Relaxed structures: YCr4Cu3O12

One point defect at a time was put into YCr4Cu3O12: Cr vacancy; Y-on-Cu antisite. The perfect cell has 40 atoms. Its lattice was held, and the atoms relaxed.

A neutral Cr vacancy in YCr4Cu3O12 (Im-3), 40-atom cell, spin-polarized, relaxed in r2SCAN (doubtful):
{"group": "R-3", "cell": {"a": 10.243, "c": 12.546}, "sites": [["Cr", "3a", 0, 0, 0], ["Cr", "9d", 0, 0.5, 0.5], ["Cr", "9e", 0, 0.5, 0], ["Cu", "18f", 0.0024, 0.5022, 0.2479], ["O", "18f", 0.0214, 0.8572, 0.9104], ["O", "18f", 0.0273, 0.8485, 0.4021], ["O", "18f", 0.0407, 0.7822, 0.2072], ["O", "18f", 0.0408, 0.7873, 0.7076], ["Y", "6c", 0, 0, 0.2676]]}

A neutral Cr vacancy in YCr4Cu3O12 (Im-3), 40-atom cell, spin-polarized, relaxed in PBEsol:
{"group": "R-3", "cell": {"a": 10.178, "c": 12.465}, "sites": [["Cr", "3a", 0, 0, 0], ["Cr", "9d", 0, 0.5, 0.5], ["Cr", "9e", 0, 0.5, 0], ["Cu", "18f", 0.003, 0.5014, 0.2487], ["O", "18f", 0.0196, 0.8582, 0.9101], ["O", "18f", 0.0249, 0.8495, 0.4017], ["O", "18f", 0.0394, 0.7788, 0.2073], ["O", "18f", 0.0412, 0.7867, 0.7087], ["Y", "6c", 0, 0, 0.2687]]}

A neutral Y-on-Cu antisite in YCr4Cu3O12 (Im-3), 40-atom cell, spin-polarized, relaxed in r2SCAN (doubtful):
{"group": "Pmm2", "cell": {"a": 7.243, "b": 7.243, "c": 7.243}, "sites": [["Cr", "4i", 0.2421, 0.2594, 0.2526], ["Cr", "4i", 0.2478, 0.253, 0.7471], ["Cu", "1a", 0, 0, 0.9988], ["Cu", "1b", 0, 0.5, 0.505], ["Cu", "1b", 0, 0.5, 0.9944], ["Cu", "1c", 0.5, 0, 0.5041], ["Cu", "1d", 0.5, 0.5, 0.4974], ["O", "2e", 0.3035, 0, 0.6855], ["O", "2e", 0.3058, 0, 0.3124], ["O", "2f", 0.1901, 0.5, 0.1818], ["O", "2f", 0.1946, 0.5, 0.8123], ["O", "2g", 0, 0.1759, 0.2038], ["O", "2g", 0, 0.1761, 0.7958], ["O", "2h", 0.5, 0.3222, 0.2943], ["O", "2h", 0.5, 0.3231, 0.6995], ["O", "4i", 0.1764, 0.297, 0.4997], ["O", "4i", 0.3109, 0.223, 0.9984], ["Y", "1a", 0, 0, 0.5026], ["Y", "1c", 0.5, 0, 0.0559], ["Y", "1d", 0.5, 0.5, 0.9951]]}

A neutral Y-on-Cu antisite in YCr4Cu3O12 (Im-3), 40-atom cell, spin-polarized, relaxed in PBEsol:
{"group": "Pmm2", "cell": {"a": 7.197, "b": 7.197, "c": 7.197}, "sites": [["Cr", "4i", 0.2418, 0.2594, 0.2528], ["Cr", "4i", 0.2479, 0.2528, 0.7466], ["Cu", "1a", 0, 0, 0.9986], ["Cu", "1b", 0, 0.5, 0.5051], ["Cu", "1b", 0, 0.5, 0.9941], ["Cu", "1c", 0.5, 0, 0.505], ["Cu", "1d", 0.5, 0.5, 0.4969], ["O", "2e", 0.3028, 0, 0.6862], ["O", "2e", 0.3043, 0, 0.3133], ["O", "2f", 0.1916, 0.5, 0.1808], ["O", "2f", 0.1961, 0.5, 0.8124], ["O", "2g", 0, 0.1758, 0.2046], ["O", "2g", 0, 0.1764, 0.7946], ["O", "2h", 0.5, 0.3218, 0.2933], ["O", "2h", 0.5, 0.3229, 0.7], ["O", "4i", 0.1764, 0.2961, 0.4994], ["O", "4i", 0.3108, 0.223, 0.9983], ["Y", "1a", 0, 0, 0.5023], ["Y", "1c", 0.5, 0, 0.0594], ["Y", "1d", 0.5, 0.5, 0.9951]]}
